TiSn3S3Se5 (P3m1)

The starting structure is that of SnSe2 (P-3m1), with 1/4 of the Sn replaced by Ti and 3/8 of the Se replaced by S in one ordered arrangement.

How was it computed?
Structure relaxed by PBE+D3(BJ) in the program VASP. Also run on that structure: the hybrid HSE06 (VASP). Relaxed separately: the machine-learned potential MACE-MPA-0+D3(BJ).

Computing times, on virtual CPUs of a shared server
Method | k-points | One run
PBE+D3(BJ) (VASP) | 8×8×1 | 5.2 min on 1 CPU
r2SCAN (VASP) | 8×8×1 | 24 min on 1 CPU
HSE06 (VASP) | 4×4×1 | 3.7 min on 6 CPUs
MACE-MPA-0+D3(BJ) | n/a | under 1 s on 1 CPU
One run is the wall time to compute the 12-atom cell from scratch, at fixed geometry with those k-points, plus any analysis of its bands, orbitals and charges, which differs between methods.

The formation energy's elemental references include the S8 molecule.

What does the calculation predict?
Property | PBE+D3(BJ) | HSE06 | MACE-MPA-0+D3(BJ)
Band gap (eV) | 0.23 | 0.93 | n/a
Formation energy (eV/atom) | −0.592 | n/a | −0.623
Volume per atom (Å³) | 23.38 | n/a | 23.43
Bulk modulus (GPa) | n/a | n/a | 31

What is known of its stability?
At 0 K, MACE-MPA-0+D3(BJ) finds a vibration that is very soft or unstable.

Where are the atoms?
data_TiSn3S3Se5
_symmetry_space_group_name_H-M 'P3m1'
_symmetry_Int_Tables_number 156
_cell_length_a 3.706
_cell_length_b 3.706
_cell_length_c 23.583
_cell_angle_alpha 90
_cell_angle_beta 90
_cell_angle_gamma 120
loop_
_atom_site_label
_atom_site_fract_x
_atom_site_fract_y
_atom_site_fract_z
S1 0.6667 0.3333 0.9344
S2 0.3333 0.6667 0.5544
S3 0.3333 0.6667 0.3228
Ti1 0 0 0.503
Se1 0.3333 0.6667 0.8135
Se2 0.6667 0.3333 0.6748
Se3 0.6667 0.3333 0.4386
Se4 0.3333 0.6667 0.0661
Se5 0.6667 0.3333 0.1911
Sn1 0 0 0.9969
Sn2 0 0 0.7442
Sn3 0 0 0.2604